Trigonal Ag6ScAl5O12 from first principles

This crystal was built from AgInO2 (P63/mmc) by replacing 83.3% of the In by Al in an ordered pattern, then replacing In by Sc.

PBEsol: plane-wave DFT (VASP), gave the structure
MACE-MPA-0: machine-learned potential, relaxed for itself
r2SCAN: meta-GGA DFT (VASP), at the PBEsol geometry

Computing times, on virtual CPUs of a shared server
Method | k-points | One run
PBEsol (VASP) | 5×5×2 | 5.6 min on 1 CPU
r2SCAN (VASP) | 5×5×2 | 8.1 min on 2 CPUs
MACE-MPA-0 | n/a | 1.2 s on 1 CPU
One run is the wall time to compute the 24-atom cell from scratch, at fixed geometry with those k-points, plus any analysis of its bands, orbitals and charges, which differs between methods.

Trigonal, P-31m (No. 162), with a = 5.080 Å, c = 12.195 Å
O 6k (0, 0.3595, 0.4184), 6k (0, 0.3330, 0.0774)
Ag 6k (0, 0.3361, 0.2484)
Al 2c (1/3, 2/3, 0), 1a (0, 0, 0), 2d (1/3, 2/3, 1/2)
Sc 1b (0, 0, 1/2)

Sc has 6 O at 2.08 Å; Al has 6 O at 1.91 to 1.94 Å.

At 0 K, MACE-MPA-0 finds no imaginary vibration at the zone centre.

Band gap (eV): PBEsol gives 1.61, r2SCAN gives 2.03
Formation energy (eV/atom): PBEsol gives −2.090, MACE-MPA-0 gives −2.129
Volume per atom (Å³): PBEsol gives 11.35, MACE-MPA-0 gives 11.95
Bulk modulus (GPa): MACE-MPA-0 gives 151
Harmonic-mean electron mass (m_e): PBEsol gives 0.495, r2SCAN gives 0.522

In PBEsol the gap is nearly direct; the valence edge is mainly Ag d and O p.